Relaxed structures: FeAl6

In FeAl6, one Fe atom in 4 was replaced by Sn or Pt. All runs used one cell of 28 atoms, in which the atoms and the lattice relaxed.

Sn substituting for Fe in FeAl6 (Cmcm), 1 in 4, relaxed in r2SCAN:
{"group": "Imm2", "cell": {"a": 7.593, "b": 17.608, "c": 6.565}, "sites": [["Al", "4c", 0.1739, 0.5, 0.2757], ["Al", "4c", 0.2029, 0, 0.3648], ["Al", "4d", 0, 0.0777, 0.6441], ["Al", "4d", 0, 0.1585, 0.3187], ["Al", "4d", 0, 0.3092, 0.3586], ["Al", "4d", 0, 0.4238, 0.6397], ["Al", "8e", 0.1731, 0.3699, 0.0141], ["Al", "8e", 0.1813, 0.2567, 0.7068], ["Al", "8e", 0.1923, 0.1334, 0.9625], ["Fe", "2b", 0, 0.5, 0.9593], ["Fe", "4d", 0, 0.2462, 0.0323], ["Sn", "2a", 0, 0, 0.0392]]}

Sn substituting for Fe in FeAl6 (Cmcm), 1 in 4, relaxed in PBEsol:
{"group": "Imm2", "cell": {"a": 7.618, "b": 17.578, "c": 6.596}, "sites": [["Al", "4c", 0.1729, 0.5, 0.7223], ["Al", "4c", 0.2052, 0, 0.6371], ["Al", "4d", 0, 0.0778, 0.3568], ["Al", "4d", 0, 0.1561, 0.6861], ["Al", "4d", 0, 0.3078, 0.6404], ["Al", "4d", 0, 0.4235, 0.3584], ["Al", "8e", 0.1725, 0.3695, 0.9843], ["Al", "8e", 0.1809, 0.2577, 0.2918], ["Al", "8e", 0.1933, 0.1333, 0.0402], ["Fe", "2b", 0, 0.5, 0.0381], ["Fe", "4d", 0, 0.2454, 0.9676], ["Sn", "2a", 0, 0, 0.9593]]}

Sn substituting for Fe in FeAl6 (Cmcm), 1 in 4, relaxed in r2SCAN+rVV10:
{"group": "Imm2", "cell": {"a": 7.583, "b": 17.579, "c": 6.554}, "sites": [["Al", "4c", 0.1739, 0.5, 0.2759], ["Al", "4c", 0.2025, 0, 0.3646], ["Al", "4d", 0, 0.0778, 0.6446], ["Al", "4d", 0, 0.1589, 0.3195], ["Al", "4d", 0, 0.3097, 0.3582], ["Al", "4d", 0, 0.4239, 0.6396], ["Al", "8e", 0.1731, 0.37, 0.0134], ["Al", "8e", 0.1811, 0.2563, 0.7062], ["Al", "8e", 0.1923, 0.1333, 0.9637], ["Fe", "2b", 0, 0.5, 0.9592], ["Fe", "4d", 0, 0.2464, 0.0321], ["Sn", "2a", 0, 0, 0.0387]]}

Sn substituting for Fe in FeAl6 (Cmcm), 1 in 4, relaxed in HSE06:
{"group": "Imm2", "cell": {"a": 7.622, "b": 17.614, "c": 6.582}, "sites": [["Al", "4c", 0.1724, 0.5, 0.2761], ["Al", "4c", 0.2093, 0, 0.363], ["Al", "4d", 0, 0.0771, 0.6413], ["Al", "4d", 0, 0.1572, 0.3144], ["Al", "4d", 0, 0.3078, 0.3588], ["Al", "4d", 0, 0.4241, 0.6402], ["Al", "8e", 0.1721, 0.3692, 0.0159], ["Al", "8e", 0.1809, 0.258, 0.709], ["Al", "8e", 0.1924, 0.1335, 0.9593], ["Fe", "2b", 0, 0.5, 0.9609], ["Fe", "4d", 0, 0.2453, 0.0347], ["Sn", "2a", 0, 0, 0.0453]]}

Pt substituting for Fe in FeAl6 (Cmcm), 1 in 4, relaxed in r2SCAN:
{"group": "Imm2", "cell": {"a": 7.383, "b": 17.537, "c": 6.47}, "sites": [["Al", "4c", 0.177, 0.5, 0.2852], ["Al", "4c", 0.1839, 0, 0.3147], ["Al", "4d", 0, 0.0802, 0.6414], ["Al", "4d", 0, 0.1783, 0.3515], ["Al", "4d", 0, 0.3287, 0.3466], ["Al", "4d", 0, 0.4254, 0.6439], ["Al", "8e", 0.1773, 0.3743, 0.9933], ["Al", "8e", 0.1802, 0.2467, 0.7072], ["Al", "8e", 0.1815, 0.1291, 0.0063], ["Fe", "2b", 0, 0.5, 0.9582], ["Fe", "4d", 0, 0.2511, 0.0376], ["Pt", "2a", 0, 0, 0.9729]]}

Pt substituting for Fe in FeAl6 (Cmcm), 1 in 4, relaxed in PBEsol:
{"group": "Imm2", "cell": {"a": 7.381, "b": 17.565, "c": 6.497}, "sites": [["Al", "4c", 0.1769, 0.5, 0.2852], ["Al", "4c", 0.1837, 0, 0.314], ["Al", "4d", 0, 0.08, 0.6415], ["Al", "4d", 0, 0.1779, 0.351], ["Al", "4d", 0, 0.3286, 0.3464], ["Al", "4d", 0, 0.4253, 0.644], ["Al", "8e", 0.1773, 0.3743, 0.9935], ["Al", "8e", 0.1799, 0.2467, 0.7077], ["Al", "8e", 0.1816, 0.1292, 0.0061], ["Fe", "2b", 0, 0.5, 0.9584], ["Fe", "4d", 0, 0.2511, 0.0376], ["Pt", "2a", 0, 0, 0.9727]]}

Pt substituting for Fe in FeAl6 (Cmcm), 1 in 4, relaxed in r2SCAN+rVV10:
{"group": "Imm2", "cell": {"a": 7.379, "b": 17.505, "c": 6.461}, "sites": [["Al", "4c", 0.177, 0.5, 0.2855], ["Al", "4c", 0.184, 0, 0.3147], ["Al", "4d", 0, 0.0802, 0.6415], ["Al", "4d", 0, 0.1782, 0.3514], ["Al", "4d", 0, 0.3287, 0.3466], ["Al", "4d", 0, 0.4253, 0.6441], ["Al", "8e", 0.1773, 0.3743, 0.9935], ["Al", "8e", 0.1802, 0.2468, 0.707], ["Al", "8e", 0.1815, 0.1291, 0.0061], ["Fe", "2b", 0, 0.5, 0.9586], ["Fe", "4d", 0, 0.2511, 0.0374], ["Pt", "2a", 0, 0, 0.9731]]}

Pt substituting for Fe in FeAl6 (Cmcm), 1 in 4, relaxed in HSE06:
{"group": "Imm2", "cell": {"a": 7.348, "b": 17.625, "c": 6.491}, "sites": [["Al", "4c", 0.1769, 0.5, 0.2822], ["Al", "4c", 0.1838, 0, 0.3138], ["Al", "4d", 0, 0.0805, 0.6405], ["Al", "4d", 0, 0.1786, 0.3509], ["Al", "4d", 0, 0.3285, 0.3464], ["Al", "4d", 0, 0.4256, 0.6433], ["Al", "8e", 0.1772, 0.3741, 0.9927], ["Al", "8e", 0.1801, 0.2464, 0.7098], ["Al", "8e", 0.1812, 0.1295, 0.0071], ["Fe", "2b", 0, 0.5, 0.9549], ["Fe", "4d", 0, 0.2512, 0.0409], ["Pt", "2a", 0, 0, 0.9708]]}
